Computed properties of Sn2Au4SbBi (I4/mmm)

This crystal was derived from In2Au4SbBi (Fmmm) by replacing In by Sn.

VASP relaxed the cell in PBEsol, with PBE PAW potentials (Sn_d, Sb, Au, Bi_d), a 450 eV cutoff, Gaussian smearing of 0.1 eV. A copy was also relaxed with the machine-learned potential PET-MAD-S 1.6.

Computing times, on virtual CPUs of a shared Intel Xeon server
Method | k-points | One run
PBEsol (VASP) | 7×7×7 | not given
r2SCAN (GPAW) | 7×7×7 | 5.5 min on 8 CPUs
rMS-RPBEl (VASP) | 7×7×7 | not given
HSE06 (VASP) | 6×6×6 | not given
PET-MAD-S 1.6 | n/a | under 1 s on 1 CPU
One run is the wall time to compute the 8-atom cell from scratch, at fixed geometry with those k-points, plus any analysis of its bands, orbitals and charges, which differs between methods. HSE06 (VASP) takes its exact exchange from every second k-point along each axis.

The thermal expansion is from quasi-harmonic theory to first order, for the perfect crystal. Against 85 measured crystals, PBEsol's mean coefficient was typically 8% off in insulators and 12% in metals, mostly too low, and one time in ten a quarter off or more. The phonons were computed in supercells, with k-meshes of their own and a smearing of 0.3 eV. The heat capacity is that of harmonic phonons and any free electrons at the static lattice, with the work of expansion. Against 97 measured crystals, PBEsol's heat capacity was typically 1.5% off, and one time in ten 5% or more.

The crystal is tetragonal (I4/mmm). Its primitive cell in JSON:
{"lattice_angstrom": [[0.0, 4.0333, 5.7043], [4.0332, 0.0, 5.7043], [4.0332, 4.0333, 0.0]], "species": ["Sn", "Sn", "Sb", "Au", "Au", "Au", "Au", "Bi"], "fractional": [[0.25, 0.25, 0.25], [0.75, 0.75, 0.75], [0.5, 0.5, 0.5], [0.0, 0.0, 0.5], [0.5, 0.5, 0.0], [0.2556, 0.2556, 0.7444], [0.7444, 0.7444, 0.2556], [0.0, 0.0, 0.0]]}

Property | Method and value
Formation energy (eV/atom) | PBEsol gives −0.084, PET-MAD-S 1.6 gives 0.007
Volume per atom (Å³) | PBEsol gives 23.20, PET-MAD-S 1.6 gives 23.92
Mean linear thermal expansion coefficient at 300 K (10⁻⁶/K) | PBEsol gives 11.3
Heat capacity at constant pressure at 300 K (J/(K·mol of atoms)) | PBEsol gives 25.3

It has no band gap in PBEsol. It has none in HSE06 either.

At 0 K, PBEsol finds no imaginary vibration at the zone centre.